Relaxed structures: BaCaZnSe3

In BaCaZnSe3, one Ba atom in 6 was replaced by Sr or La. All runs used one cell of 36 atoms, in which the atoms and the lattice relaxed.

Sr substituting for Ba in BaCaZnSe3 (Cmcm), 1 in 6, relaxed in r2SCAN:
{"group": "Amm2", "cell": {"a": 11.049, "b": 12.68, "c": 14.078}, "sites": [["Ba", "2a", 0, 0, 0.585], ["Ba", "4d", 0, 0.1663, 0.0844], ["Ba", "4e", 0.5, 0.1676, 0.5813], ["Ca", "4c", 0.2504, 0, 0.3331], ["Ca", "8f", 0.2507, 0.1669, 0.8328], ["Se", "2a", 0, 0, 0.2655], ["Se", "2b", 0.5, 0, 0.4023], ["Se", "4c", 0.1792, 0, 0.9684], ["Se", "4c", 0.3212, 0, 0.6975], ["Se", "4d", 0, 0.1671, 0.7652], ["Se", "4e", 0.5, 0.1637, 0.9041], ["Se", "8f", 0.1793, 0.1667, 0.4687], ["Se", "8f", 0.3238, 0.1639, 0.196], ["Sr", "2b", 0.5, 0, 0.0861], ["Zn", "2a", 0, 0, 0.8687], ["Zn", "2b", 0.5, 0, 0.7987], ["Zn", "4d", 0, 0.1666, 0.3686], ["Zn", "4e", 0.5, 0.1665, 0.2992]]}

Sr substituting for Ba in BaCaZnSe3 (Cmcm), 1 in 6, relaxed in PBEsol:
{"group": "Amm2", "cell": {"a": 10.883, "b": 12.524, "c": 13.842}, "sites": [["Ba", "2a", 0, 0, 0.5848], ["Ba", "4d", 0, 0.1663, 0.0842], ["Ba", "4e", 0.5, 0.1676, 0.5815], ["Ca", "4c", 0.2504, 0, 0.3332], ["Ca", "8f", 0.2507, 0.167, 0.8327], ["Se", "2a", 0, 0, 0.2644], ["Se", "2b", 0.5, 0, 0.4036], ["Se", "4c", 0.1812, 0, 0.9707], ["Se", "4c", 0.3193, 0, 0.6949], ["Se", "4d", 0, 0.1671, 0.7641], ["Se", "4e", 0.5, 0.1636, 0.9051], ["Se", "8f", 0.1812, 0.1668, 0.4711], ["Se", "8f", 0.322, 0.164, 0.1938], ["Sr", "2b", 0.5, 0, 0.0862], ["Zn", "2a", 0, 0, 0.8689], ["Zn", "2b", 0.5, 0, 0.7981], ["Zn", "4d", 0, 0.1666, 0.3689], ["Zn", "4e", 0.5, 0.1668, 0.2993]]}

La substituting for Ba in BaCaZnSe3 (Cmcm), 1 in 6, relaxed in r2SCAN:
{"group": "Amm2", "cell": {"a": 10.992, "b": 12.781, "c": 13.904}, "sites": [["Ba", "2a", 0, 0, 0.5849], ["Ba", "4d", 0, 0.1663, 0.084], ["Ba", "4e", 0.5, 0.1661, 0.5784], ["Ca", "4c", 0.2511, 0, 0.3333], ["Ca", "8f", 0.2519, 0.167, 0.8322], ["La", "2b", 0.5, 0, 0.0866], ["Se", "2a", 0, 0, 0.2656], ["Se", "2b", 0.5, 0, 0.4018], ["Se", "4c", 0.1812, 0, 0.9698], ["Se", "4c", 0.3205, 0, 0.6968], ["Se", "4d", 0, 0.1672, 0.7657], ["Se", "4e", 0.5, 0.1587, 0.9065], ["Se", "8f", 0.1807, 0.1671, 0.469], ["Se", "8f", 0.3281, 0.1603, 0.1929], ["Zn", "2a", 0, 0, 0.8684], ["Zn", "2b", 0.5, 0, 0.7999], ["Zn", "4d", 0, 0.1664, 0.3683], ["Zn", "4e", 0.5, 0.1662, 0.3054]]}

La substituting for Ba in BaCaZnSe3 (Cmcm), 1 in 6, relaxed in PBEsol:
{"group": "Amm2", "cell": {"a": 10.817, "b": 12.641, "c": 13.654}, "sites": [["Ba", "2a", 0, 0, 0.585], ["Ba", "4d", 0, 0.1663, 0.084], ["Ba", "4e", 0.5, 0.166, 0.5791], ["Ca", "4c", 0.2506, 0, 0.3337], ["Ca", "8f", 0.2515, 0.1672, 0.8322], ["La", "2b", 0.5, 0, 0.0866], ["Se", "2a", 0, 0, 0.2645], ["Se", "2b", 0.5, 0, 0.4029], ["Se", "4c", 0.1836, 0, 0.9724], ["Se", "4c", 0.3185, 0, 0.6943], ["Se", "4d", 0, 0.1673, 0.7648], ["Se", "4e", 0.5, 0.1592, 0.9075], ["Se", "8f", 0.1827, 0.167, 0.4716], ["Se", "8f", 0.3263, 0.16, 0.1902], ["Zn", "2a", 0, 0, 0.8681], ["Zn", "2b", 0.5, 0, 0.7993], ["Zn", "4d", 0, 0.1663, 0.368], ["Zn", "4e", 0.5, 0.1667, 0.3048]]}
